Relaxed structures: Cs2AgSbCl6

The Ag and Sb atoms of Cs2AgSbCl6 were arranged in different patterns on the sites that they share. All patterns used one cell of 20 atoms with 4 of these sites, and the atoms and the lattice relaxed.

Cs2AgSbCl6 (P4/mmm), P4/mmm order with 67% unlike pairs, relaxed in PBEsol (VASP):
{"group": "P4/mmm", "cell": {"a": 7.505, "c": 5.277}, "sites": [["Ag", "1b", 0, 0, 0.5], ["Cl", "1a", 0, 0, 0], ["Cl", "1c", 0.5, 0.5, 0], ["Cl", "4k", 0.2539, 0.2539, 0.5], ["Cs", "2f", 0, 0.5, 0], ["Sb", "1d", 0.5, 0.5, 0.5]]}

Cs2AgSbCl6 (P4/mmm), P4/mmm order with 33% unlike pairs, relaxed in PBEsol (VASP):
{"group": "P4/mmm", "cell": {"a": 5.264, "c": 10.91}, "sites": [["Ag", "1b", 0, 0, 0.5], ["Cl", "2e", 0, 0.5, 0.5], ["Cl", "2f", 0, 0.5, 0], ["Cl", "2g", 0, 0, 0.2378], ["Cs", "2h", 0.5, 0.5, 0.2926], ["Sb", "1a", 0, 0, 0]]}
